Computed properties of InAl4PN6 (P3m1)

This crystal was built from InAl4BN6 (P3m1; itself made from AlN by substitution) by replacing B by P.

Method
LDA: plane-wave DFT (Quantum ESPRESSO), gave the structure
PET-OMat-S: machine-learned potential, relaxed for itself

Computing times, on virtual CPUs of a shared server
Method | k-points | One run
LDA (Quantum ESPRESSO) | 13×13×2 | 4.4 min on 8 CPUs
PET-OMat-S | n/a | under 1 s on 1 CPU
One run is the wall time to compute the 12-atom cell from scratch, at fixed geometry with those k-points, plus any analysis of its bands, orbitals and charges, which differs between methods.

A machine-learned potential finds that this structure, once disturbed, distorts and gains at least 132 meV per atom. The density of states is a broadened average over interpolated bands, and can be 20% or more from the value at the Fermi level itself. The formation energy's elemental references include orthorhombic P.

Structure
Trigonal, P3m1 (No. 156), with a = 3.207 Å, c = 14.997 Å
P 1b (1/3, 2/3, 0.8235)
N 1b (1/3, 2/3, 0.3152), 1a (0, 0, 0.1010), 1b (1/3, 2/3, 0.6355), 1a (0, 0, 0.4756), 1b (1/3, 2/3, 0.9377), 1a (0, 0, 0.8006)
Al 1a (0, 0, 0.3480), 1b (1/3, 2/3, 0.5077), 1a (0, 0, 0.6686), 1a (0, 0, 0.9803)
In 1b (1/3, 2/3, 0.1663)

Stability
At 0 K, PET-OMat-S finds it unstable, with imaginary vibration at the zone centre (down to 240i cm⁻¹).

Properties
Property | Method and value
Formation energy (eV/atom) | LDA gives −0.995, PET-OMat-S gives −0.734
Volume per atom (Å³) | LDA gives 11.13, PET-OMat-S gives 11.61
Density of states within 0.4 eV of E_F (states/eV per atom) | LDA gives 0.08

It has no band gap in LDA.